Computed properties of Ti7Pb (I4/mmm)

This crystal was derived from Ti7Bi (I4/mmm) by replacing Bi by Pb.

Method
Structure relaxed by r2SCAN in the program VASP. Relaxed separately: PBEsol (VASP) and the machine-learned potential PET-MAD-S 1.6.

Computing times, on virtual CPUs of a shared Intel Xeon server
Method | k-points | One run
r2SCAN (VASP) | 9×9×9 | not given
r2SCAN (GPAW) | 9×9×9 | 26 min on 8 CPUs
PBEsol (VASP) | 9×9×9 | not given
SCAN (VASP) | 9×9×9 | not given
TASK (VASP) | 9×9×9 | not given
PET-MAD-S 1.6 | n/a | under 1 s on 1 CPU
One run is the wall time to compute the 8-atom cell from scratch, at fixed geometry with those k-points, plus any analysis of its bands, orbitals and charges, which differs between methods.

The density of states is a broadened average over interpolated bands, and can be 20% or more from the value at the Fermi level itself. The k-mesh alone can make changes of about 3% in the density of states, so its trend here is hardly resolved.

Structure
The crystal is tetragonal (I4/mmm). Its primitive cell in JSON:
{"lattice_angstrom": [[-2.8716, 0.0, -2.8716], [2.8716, 0.0, -2.8716], [-2.8716, -8.7425, 0.0]], "species": ["Ti", "Ti", "Ti", "Ti", "Ti", "Ti", "Ti", "Pb"], "fractional": [[0.0, 0.0, 0.0], [0.2525, 0.7475, 0.495], [0.7475, 0.2525, 0.505], [0.6321, 0.8679, 0.7358], [0.3679, 0.1321, 0.2642], [0.1321, 0.3679, 0.7358], [0.8679, 0.6321, 0.2642], [0.5, 0.5, 0.0]]}

Properties
Property | Method and value
Formation energy (eV/atom) | r2SCAN gives −0.046, PBEsol gives −0.039, PET-MAD-S 1.6 gives −0.045
Volume per atom (Å³) | r2SCAN gives 18.02, PBEsol gives 17.37, PET-MAD-S 1.6 gives 18.16
Bulk modulus (GPa) | PET-MAD-S 1.6 gives 90
Density of states at E_F (states/eV per atom) | r2SCAN gives 1.17, PBEsol gives 1.36

It has no band gap in r2SCAN, and the states at the Fermi level are mainly Ti d. The tight-binding model GFN1-xTB has no result, as it failed a test of convergence.

Stability
At 0 K, PET-MAD-S 1.6 finds no imaginary vibration in a supercell of 32 atoms.